Relaxed structures: W3MoS4Se4

The amount of Cl in W3MoS4Se4 was varied, by putting it in place of one Se atom (site 4 of 4) in cells of 24 and 12 atoms. In each cell the atoms and the lattice relaxed.

W3MoS4Se4 (Cm), relaxed in PBE+D3(BJ) (VASP):
{"group": "Cm", "cell": {"a": 25.6, "b": 3.216, "c": 5.564, "beta": 102.55}, "sites": [["Mo", "2a", 0.1239, 0.5, 0.2912], ["S", "2a", 0.0627, 0.5, 0.8959], ["S", "2a", 0.185, 0, 0.5187], ["S", "2a", 0.4402, 0, 0.1069], ["S", "2a", 0.4404, 0.5, 0.6079], ["Se", "2a", 0.0548, 0, 0.3867], ["Se", "2a", 0.1926, 0.5, 0.0257], ["Se", "2a", 0.3096, 0.5, 0.4775], ["Se", "2a", 0.3098, 0, 0.9761], ["W", "2a", 0.1237, 0, 0.7889], ["W", "2a", 0.3786, 0.5, 0.2128], ["W", "2a", 0.3787, 0, 0.7119]]}

Cl substituting for Se (site 4 of 4) in W3MoS4Se4 (Cm), 12.5% Cl, relaxed in PBE+D3(BJ) (VASP):
24
Lattice="-1.1363 -3.1985 5.4155 1.1355 -3.1979 -5.4153 12.8293 -1.5976 -0.1468" pbc="T T T"
W 10.549 -4.794 -4.379
S 2.113 -3.202 -3.337
S 8.667 -4.795 -2.897
Cl 5.503 -3.207 -2.628
Se 11.859 -4.795 -2.217
Mo 9.977 -6.395 -1.681
Mo 9.977 -3.195 -1.682
W 3.373 -3.194 -1.285
S 1.68 -4.762 -0.576
S 1.678 -1.629 -0.58
Se 7.907 -6.394 -0.228
Se 7.912 -3.196 -0.226
Se 4.845 -4.793 0.071
Se 4.849 -1.6 0.068
S 11.103 -6.394 0.441
S 11.103 -3.197 0.442
W 9.412 -4.796 1.037
W 2.773 -4.887 1.569
W 2.777 -1.515 1.562
S 1.12 -3.199 2.065
S 7.531 -4.795 2.518
Se 4.287 -3.2 2.764
Se 10.73 -4.796 3.198
W 2.217 -3.198 4.221

Cl substituting for Se (site 4 of 4) in W3MoS4Se4 (Cm), 25% Cl, relaxed in PBE+D3(BJ) (VASP):
12
Lattice="0 3.1906 0 -1.1267 0 5.3963 12.8719 1.5953 -0.1154" pbc="T T T"
Se 4.817 1.595 0.079
S 11.144 3.191 0.467
W 9.452 1.595 1.06
W 2.758 1.595 1.629
S 1.028 3.191 2.023
S 7.57 1.595 2.535
Cl 4.393 3.191 2.795
Se 10.773 1.595 3.216
Mo 8.885 3.191 3.748
W 2.253 3.191 4.096
S 0.582 1.595 4.838
Se 6.816 3.191 5.198
